Orthorhombic Hf2Zn3Si from first principles

Hf2Zn3Si was modelled from Sc2Zn3Si (Fmmm) by replacing Sc by Hf.

Method
We optimised the atoms and lattice with plane-wave r2SCAN in our DFT code, keeping the symmetry. For comparison we relaxed it with the hybrid HSE06 (our DFT code), PBEsol (our DFT code) and the machine-learned potential PET-OMAD-S.

Computing times, on virtual CPUs of a shared AMD EPYC server
Method | k-points | One run
r2SCAN (our DFT code) | 6×6×6 | 77 s on 1 CPU
r2SCAN (VASP) | 6×6×6 | not given
PBEsol (our DFT code) | 6×6×6 | 67 s on 1 CPU
r2SCAN+SOC (our DFT code) | 6×6×6 | 83 s on 4 CPUs
SCAN+rVV10 (VASP) | 6×6×6 | not given
HSE06 (our DFT code) | 6×6×6 | 64 s on 8 CPUs
HISS (our DFT code) | 6×6×6 | 68 s on 8 CPUs
PET-OMAD-S | n/a | under 1 s on 1 CPU
One run is the wall time to compute the 12-atom cell from scratch, at fixed geometry with those k-points, plus any analysis of its bands, orbitals and charges, which differs between methods.

A machine-learned potential finds that this structure, once disturbed, distorts and gains at least 10 meV per atom. HSE06 tends to make a metal's bands too wide and its moments too large, so a GGA is often nearer to measurement. The density of states is a broadened average over interpolated bands, and can be 20% or more from the value at the Fermi level itself.

Structure
data_Hf2Zn3Si
_symmetry_space_group_name_H-M 'Fmmm'
_symmetry_Int_Tables_number 69
_cell_length_a 6.376
_cell_length_b 8.362
_cell_length_c 14.472
_cell_angle_alpha 90
_cell_angle_beta 90
_cell_angle_gamma 90
loop_
_atom_site_label
_atom_site_fract_x
_atom_site_fract_y
_atom_site_fract_z
Si1 0 0 0.3332
Hf1 0.25 0.25 0.25
Hf2 0.253 0 0
Zn1 0 0 0.1663
Zn2 0 0.2491 0.0831

Stability
At 0 K, PBEsol finds it unstable, with imaginary vibration at the zone centre (down to 48i cm⁻¹).

Properties
Formation energy (eV/atom): r2SCAN gives −0.393, HSE06 gives −0.359, PBEsol gives −0.397, PET-OMAD-S gives −0.380
Volume per atom (Å³): r2SCAN gives 16.07, HSE06 gives 16.38, PBEsol gives 15.82, PET-OMAD-S gives 15.83
Density of states within 0.4 eV of E_F (states/eV per atom): r2SCAN gives 0.30, HSE06 gives 0.25, PBEsol gives 0.32
Highest phonon at Γ (cm⁻¹): PBEsol gives 359, PET-OMAD-S gives 355

It has no band gap in r2SCAN, and the states at the Fermi level are mainly Hf d. It has none in HSE06 or HISS either.